Relaxed structures: ScN

In ScN, one N atom in 16 was replaced by O, S or Ge. All runs used one cell of 32 atoms, in which the atoms and the lattice relaxed.

O substituting for N in ScN (F-43m), 1 in 16, spin-polarized, relaxed in PBE (VASP):
{"group": "I-43m", "cell": {"a": 9.785}, "sites": [["N", "6b", 0, 0, 0.5], ["N", "24g", 0.0008, 0.2487, 0.7513], ["O", "2a", 0, 0, 0], ["Sc", "8c", 0.1265, 0.1265, 0.8735], ["Sc", "24g", 0.1248, 0.3751, 0.6249]]}

S substituting for N in ScN (F-43m), 1 in 16, spin-polarized, relaxed in PBE (VASP):
{"group": "I-43m", "cell": {"a": 9.893}, "sites": [["N", "6b", 0, 0, 0.5], ["N", "24g", 0.0007, 0.2539, 0.7461], ["S", "2a", 0, 0, 0], ["Sc", "8c", 0.1439, 0.1439, 0.8561], ["Sc", "24g", 0.1226, 0.1226, 0.3746]]}

Ge substituting for N in ScN (F-43m), 1 in 16, spin-polarized, relaxed in PBE (VASP):
{"group": "I-43m", "cell": {"a": 9.921}, "sites": [["Ge", "2a", 0, 0, 0], ["N", "6b", 0, 0, 0.5], ["N", "24g", 0.0008, 0.2569, 0.7431], ["Sc", "8c", 0.1497, 0.1497, 0.8503], ["Sc", "24g", 0.1207, 0.1207, 0.3736]]}
